Crystal record: MgAuAs (P63mc)

This crystal was derived from CaAuAs (P63mc) by replacing Ca by Mg.

Method
VASP relaxed the cell in PBEsol, with PBE PAW potentials (Mg, As, Au), a 450 eV cutoff, Gaussian smearing of 0.1 eV. That geometry also served for the hybrid HSE06 (VASP). A copy was also relaxed with the machine-learned potential PET-MAD-S 1.6 and r2SCAN (GPAW).

Computing times, on virtual CPUs of a shared Intel Xeon server
Method | k-points | One run
PBEsol (VASP) | 10×10×5 | not given
r2SCAN (GPAW) | 10×10×5 | 2.4 min on 4 CPUs
MS-B86bl (VASP) | 10×10×5 | not given
HSE06 (VASP) | 10×10×6 | not given
PET-MAD-S 1.6 | n/a | under 1 s on 1 CPU
One run is the wall time to compute the 6-atom cell from scratch, at fixed geometry with those k-points, plus any analysis of its bands, orbitals and charges, which differs between methods. HSE06 (VASP) takes its exact exchange from every second k-point along each axis.

A machine-learned potential finds that this structure, once disturbed, distorts and gains at least 27 meV per atom. HSE06 tends to make a metal's bands too wide and its moments too large, so a GGA is often nearer to measurement. The density of states is a broadened average over interpolated bands, and can be 20% or more from the value at the Fermi level itself.

Structure
data_MgAuAs
_symmetry_space_group_name_H-M 'P63mc'
_symmetry_Int_Tables_number 186
_cell_length_a 4.284
_cell_length_b 4.284
_cell_length_c 7.227
_cell_angle_alpha 90
_cell_angle_beta 90
_cell_angle_gamma 120
loop_
_atom_site_label
_atom_site_fract_x
_atom_site_fract_y
_atom_site_fract_z
Mg1 0 0 0.0064
As1 0.6667 0.3333 0.3154
Au1 0.3333 0.6667 0.1809

Properties
Formation energy (eV/atom): PBEsol gives −0.356, PET-MAD-S 1.6 gives −0.393, r2SCAN gives −0.390
Volume per atom (Å³): PBEsol gives 19.14, PET-MAD-S 1.6 gives 19.39, r2SCAN gives 19.62
Bulk modulus (GPa): PET-MAD-S 1.6 gives 77
Density of states at E_F (states/eV per atom): PBEsol gives 0.20, HSE06 gives 0.09, r2SCAN gives 0.13
Highest phonon at Γ (cm⁻¹): PBEsol gives 217, PET-MAD-S 1.6 gives 221

It has no band gap in PBEsol. It has none in HSE06 either.

Stability
At 0 K, PBEsol finds almost no stiffness against one strain.